Relaxed structures: Ba3ScNb2O9

One point defect at a time was put into Ba3ScNb2O9: Sc-on-Nb antisite; Ba vacancy (site 2 of 2). The perfect cell has 45 atoms. Its lattice was held, and the atoms relaxed.

Ba3ScNb2O9 (P-3m1), relaxed in r2SCAN:
{"group": "P-3m1", "cell": {"a": 5.818, "c": 7.127}, "sites": [["Ba", "1a", 0, 0, 0], ["Ba", "2d", "1/3", "2/3", 0.3352], ["Nb", "2d", "1/3", "2/3", 0.8304], ["O", "3e", 0, 0.5, 0], ["O", "6i", 0.1709, 0.3418, 0.6731], ["Sc", "1b", 0, 0, 0.5]]}

Ba3ScNb2O9 (P-3m1), relaxed in r2SCAN+SOC:
{"group": "P-3m1", "cell": {"a": 5.818, "c": 7.126}, "sites": [["Ba", "1a", 0, 0, 0], ["Ba", "2d", "1/3", "2/3", 0.3352], ["Nb", "2d", "1/3", "2/3", 0.8304], ["O", "3e", 0, 0.5, 0], ["O", "6i", 0.1709, 0.3418, 0.673], ["Sc", "1b", 0, 0, 0.5]]}

A neutral Sc-on-Nb antisite in Ba3ScNb2O9 (P-3m1), 45-atom cell, relaxed in r2SCAN:
{"group": "R3", "cell": {"a": 10.077, "c": 21.382}, "sites": [["Ba", "3a", 0, 0, 0.2232], ["Ba", "3a", 0, 0, 0.5526], ["Ba", "3a", 0, 0, 0.8887], ["Ba", "9b", 0, 0.6693, 0.3341], ["Ba", "9b", 0.0002, 0.328, 0.4442], ["Nb", "3a", 0, 0, 0.0575], ["Nb", "3a", 0, 0, 0.7232], ["Nb", "9b", 0.0011, 0.3342, 0.9431], ["O", "9b", 0, 0.4947, 0.8912], ["O", "9b", 0.0005, 0.8307, 0.4443], ["O", "9b", 0.0014, 0.1662, 0.6664], ["O", "9b", 0.0017, 0.4944, 0.5575], ["O", "9b", 0.0017, 0.8401, 0.7752], ["O", "9b", 0.1591, 0.4918, 0.998], ["O", "9b", 0.1617, 0.1597, 0.1091], ["O", "9b", 0.1648, 0.3352, 0.5586], ["O", "9b", 0.166, 0.001, 0.0002], ["Sc", "3a", 0, 0, 0.3912], ["Sc", "9b", 0.0008, 0.6684, 0.4993]]}

A neutral Sc-on-Nb antisite in Ba3ScNb2O9 (P-3m1), 45-atom cell, relaxed in PBEsol:
{"group": "R3", "cell": {"a": 10.012, "c": 21.246}, "sites": [["Ba", "3a", 0, 0, 0.2189], ["Ba", "3a", 0, 0, 0.5553], ["Ba", "3a", 0, 0, 0.8899], ["Ba", "9b", 0, 0.6697, 0.0009], ["Ba", "9b", 0.0002, 0.3276, 0.111], ["Nb", "3a", 0, 0, 0.3898], ["Nb", "3a", 0, 0, 0.7241], ["Nb", "9b", 0.0008, 0.334, 0.6098], ["O", "9b", 0, 0.4952, 0.5577], ["O", "9b", 0.0007, 0.8308, 0.1109], ["O", "9b", 0.0015, 0.1663, 0.3331], ["O", "9b", 0.0017, 0.8396, 0.442], ["O", "9b", 0.0018, 0.495, 0.2241], ["O", "9b", 0.1596, 0.4922, 0.6649], ["O", "9b", 0.1622, 0.1602, 0.7759], ["O", "9b", 0.1653, 0.3353, 0.2251], ["O", "9b", 0.166, 0.0011, 0.6668], ["Sc", "3a", 0, 0, 0.0577], ["Sc", "9b", 0.0006, 0.6681, 0.166]]}

A neutral Sc-on-Nb antisite in Ba3ScNb2O9 (P-3m1), 45-atom cell, relaxed in r2SCAN+SOC:
{"group": "R3", "cell": {"a": 10.077, "c": 21.379}, "sites": [["Ba", "3a", 0, 0, 0.2232], ["Ba", "3a", 0, 0, 0.5526], ["Ba", "3a", 0, 0, 0.8887], ["Ba", "9b", 0, 0.6693, 0.3341], ["Ba", "9b", 0.0002, 0.328, 0.4442], ["Nb", "3a", 0, 0, 0.0575], ["Nb", "3a", 0, 0, 0.7232], ["Nb", "9b", 0.0011, 0.3342, 0.9431], ["O", "9b", 0, 0.4947, 0.8912], ["O", "9b", 0.0005, 0.8307, 0.4443], ["O", "9b", 0.0014, 0.1662, 0.6664], ["O", "9b", 0.0017, 0.4944, 0.5575], ["O", "9b", 0.0017, 0.8401, 0.7752], ["O", "9b", 0.1591, 0.4918, 0.998], ["O", "9b", 0.1617, 0.1597, 0.1091], ["O", "9b", 0.1648, 0.3352, 0.5586], ["O", "9b", 0.166, 0.001, 0.0002], ["Sc", "3a", 0, 0, 0.3912], ["Sc", "9b", 0.0008, 0.6685, 0.4993]]}

A neutral Ba vacancy (site 2 of 2) in Ba3ScNb2O9 (P-3m1), 45-atom cell, relaxed in r2SCAN:
{"group": "R3", "cell": {"a": 10.077, "c": 21.382}, "sites": [["Ba", "3a", 0, 0, 0.2234], ["Ba", "3a", 0, 0, 0.8888], ["Ba", "9b", 0, 0.6671, 0.6657], ["Ba", "9b", 0.0013, 0.3344, 0.1114], ["Nb", "3a", 0, 0, 0.057], ["Nb", "3a", 0, 0, 0.3932], ["Nb", "3a", 0, 0, 0.7219], ["Nb", "9b", 0.0057, 0.3375, 0.2751], ["O", "9b", 0.0005, 0.4965, 0.5585], ["O", "9b", 0.0008, 0.8348, 0.4387], ["O", "9b", 0.0011, 0.1663, 0.0011], ["O", "9b", 0.0083, 0.4985, 0.8911], ["O", "9b", 0.1614, 0.1612, 0.7752], ["O", "9b", 0.1621, 0.4954, 0.3355], ["O", "9b", 0.1624, 0.1618, 0.1093], ["O", "9b", 0.1656, 0.3432, 0.5583], ["O", "9b", 0.1671, 0.4992, 0.9997], ["Sc", "9b", 0.0012, 0.6707, 0.5008]]}

A neutral Ba vacancy (site 2 of 2) in Ba3ScNb2O9 (P-3m1), 45-atom cell, relaxed in PBEsol:
{"group": "R3", "cell": {"a": 10.012, "c": 21.246}, "sites": [["Ba", "3a", 0, 0, 0.5553], ["Ba", "3a", 0, 0, 0.8899], ["Ba", "9b", 0.0006, 0.6668, 0.999], ["Ba", "9b", 0.0013, 0.3345, 0.7782], ["Nb", "3a", 0, 0, 0.0595], ["Nb", "3a", 0, 0, 0.3886], ["Nb", "3a", 0, 0, 0.7237], ["Nb", "9b", 0.0048, 0.3368, 0.9419], ["O", "9b", 0.0001, 0.8384, 0.4421], ["O", "9b", 0.0005, 0.4973, 0.2251], ["O", "9b", 0.0011, 0.834, 0.1052], ["O", "9b", 0.0017, 0.1669, 0.6677], ["O", "9b", 0.009, 0.4992, 0.5576], ["O", "9b", 0.1621, 0.4952, 0.0024], ["O", "9b", 0.1632, 0.1619, 0.776], ["O", "9b", 0.1664, 0.3438, 0.2248], ["O", "9b", 0.1673, 0.0016, 0.9996], ["Sc", "9b", 0.0011, 0.6706, 0.1675]]}

A neutral Ba vacancy (site 2 of 2) in Ba3ScNb2O9 (P-3m1), 45-atom cell, relaxed in r2SCAN+SOC:
{"group": "R3", "cell": {"a": 10.077, "c": 21.379}, "sites": [["Ba", "3a", 0, 0, 0.2234], ["Ba", "3a", 0, 0, 0.8888], ["Ba", "9b", 0, 0.667, 0.6657], ["Ba", "9b", 0.0013, 0.3344, 0.1114], ["Nb", "3a", 0, 0, 0.057], ["Nb", "3a", 0, 0, 0.3932], ["Nb", "3a", 0, 0, 0.7219], ["Nb", "9b", 0.0057, 0.3375, 0.2751], ["O", "9b", 0.0005, 0.4965, 0.5585], ["O", "9b", 0.0008, 0.8348, 0.4387], ["O", "9b", 0.0011, 0.1663, 0.0011], ["O", "9b", 0.0083, 0.4985, 0.8911], ["O", "9b", 0.1614, 0.1612, 0.7752], ["O", "9b", 0.1621, 0.4954, 0.3355], ["O", "9b", 0.1624, 0.1618, 0.1093], ["O", "9b", 0.1656, 0.3432, 0.5583], ["O", "9b", 0.1671, 0.4992, 0.9997], ["Sc", "9b", 0.0012, 0.6707, 0.5008]]}
